Relaxed structures: ZrNiSi

In ZrNiSi, every Zr atom was replaced by Ti or Nb. Each began in the structure of ZrNiSi, and the atoms and the lattice relaxed within its symmetry.

ZrNiSi (P4/nmm), relaxed in LDA (GPAW):
{"group": "P4/nmm", "origin": 2, "cell": {"a": 3.72, "c": 6.273}, "sites": [["Ni", "2a", 0.25, 0.75, 0], ["Si", "2c", 0.25, 0.25, 0.2257], ["Zr", "2c", 0.25, 0.25, 0.6681]]}

ZrNiSi (P4/nmm), relaxed in rMS-RPBEl (VASP):
{"group": "P4/nmm", "origin": 2, "cell": {"a": 3.771, "c": 6.382}, "sites": [["Ni", "2a", 0.25, 0.75, 0], ["Si", "2c", 0.25, 0.25, 0.225], ["Zr", "2c", 0.25, 0.25, 0.6679]]}

ZrNiSi (P4/nmm), relaxed in SCAN (VASP):
{"group": "P4/nmm", "origin": 2, "cell": {"a": 3.761, "c": 6.35}, "sites": [["Ni", "2a", 0.25, 0.75, 0], ["Si", "2c", 0.25, 0.25, 0.2223], ["Zr", "2c", 0.25, 0.25, 0.6685]]}

TiNiSi (P4/nmm), relaxed in r2SCAN (our DFT code):
{"group": "P4/nmm", "origin": 2, "cell": {"a": 3.586, "c": 6.166}, "sites": [["Ni", "2a", 0.25, 0.75, 0], ["Si", "2c", 0.25, 0.25, 0.2422], ["Ti", "2c", 0.25, 0.25, 0.6629]]}

TiNiSi (P4/nmm), relaxed in PBEsol (our DFT code):
{"group": "P4/nmm", "origin": 2, "cell": {"a": 3.569, "c": 6.144}, "sites": [["Ni", "2a", 0.25, 0.75, 0], ["Si", "2c", 0.25, 0.25, 0.2435], ["Ti", "2c", 0.25, 0.25, 0.6624]]}

TiNiSi (P4/nmm), relaxed in LDA (GPAW):
{"group": "P4/nmm", "origin": 2, "cell": {"a": 3.541, "c": 6.089}, "sites": [["Ni", "2a", 0.25, 0.75, 0], ["Si", "2c", 0.25, 0.25, 0.2436], ["Ti", "2c", 0.25, 0.25, 0.6629]]}

TiNiSi (P4/nmm), relaxed in rMS-RPBEl (VASP):
{"group": "P4/nmm", "origin": 2, "cell": {"a": 3.593, "c": 6.19}, "sites": [["Ni", "2a", 0.25, 0.75, 0], ["Si", "2c", 0.25, 0.25, 0.2418], ["Ti", "2c", 0.25, 0.25, 0.6619]]}

TiNiSi (P4/nmm), relaxed in SCAN (VASP):
{"group": "P4/nmm", "origin": 2, "cell": {"a": 3.574, "c": 6.144}, "sites": [["Ni", "2a", 0.25, 0.75, 0], ["Si", "2c", 0.25, 0.25, 0.2407], ["Ti", "2c", 0.25, 0.25, 0.6624]]}

NbNiSi (P4/nmm), relaxed in LDA (GPAW):
{"group": "P4/nmm", "origin": 2, "cell": {"a": 3.514, "c": 6.33}, "sites": [["Nb", "2c", 0.25, 0.25, 0.6408], ["Ni", "2a", 0.25, 0.75, 0], ["Si", "2c", 0.25, 0.25, 0.2285]]}

NbNiSi (P4/nmm), relaxed in rMS-RPBEl (VASP):
{"group": "P4/nmm", "origin": 2, "cell": {"a": 3.551, "c": 6.409}, "sites": [["Nb", "2c", 0.25, 0.25, 0.6401], ["Ni", "2a", 0.25, 0.75, 0], ["Si", "2c", 0.25, 0.25, 0.2287]]}

NbNiSi (P4/nmm), relaxed in SCAN (VASP):
{"group": "P4/nmm", "origin": 2, "cell": {"a": 3.548, "c": 6.399}, "sites": [["Nb", "2c", 0.25, 0.25, 0.6386], ["Ni", "2a", 0.25, 0.75, 0], ["Si", "2c", 0.25, 0.25, 0.2247]]}

TiNiSi (P4/nmm), held on the lattice of ZrNiSi, relaxed in r2SCAN (our DFT code):
{"group": "P4/nmm", "origin": 2, "cell": {"a": 3.767, "c": 6.378}, "sites": [["Ni", "2a", 0.25, 0.75, 0], ["Si", "2c", 0.25, 0.25, 0.2374], ["Ti", "2c", 0.25, 0.25, 0.673]]}

TiNiSi (P4/nmm), held on the lattice of ZrNiSi, relaxed in PBEsol (our DFT code):
{"group": "P4/nmm", "origin": 2, "cell": {"a": 3.743, "c": 6.345}, "sites": [["Ni", "2a", 0.25, 0.75, 0], ["Si", "2c", 0.25, 0.25, 0.2383], ["Ti", "2c", 0.25, 0.25, 0.671]]}

TiNiSi (P4/nmm), held on the lattice of ZrNiSi, relaxed in LDA (GPAW):
{"group": "P4/nmm", "origin": 2, "cell": {"a": 3.721, "c": 6.273}, "sites": [["Ni", "2a", 0.25, 0.75, 0], ["Si", "2c", 0.25, 0.25, 0.238], ["Ti", "2c", 0.25, 0.25, 0.6726]]}

TiNiSi (P4/nmm), held on the lattice of ZrNiSi, relaxed in rMS-RPBEl (VASP):
{"group": "P4/nmm", "origin": 2, "cell": {"a": 3.771, "c": 6.381}, "sites": [["Ni", "2a", 0.25, 0.75, 0], ["Si", "2c", 0.25, 0.25, 0.2369], ["Ti", "2c", 0.25, 0.25, 0.6707]]}
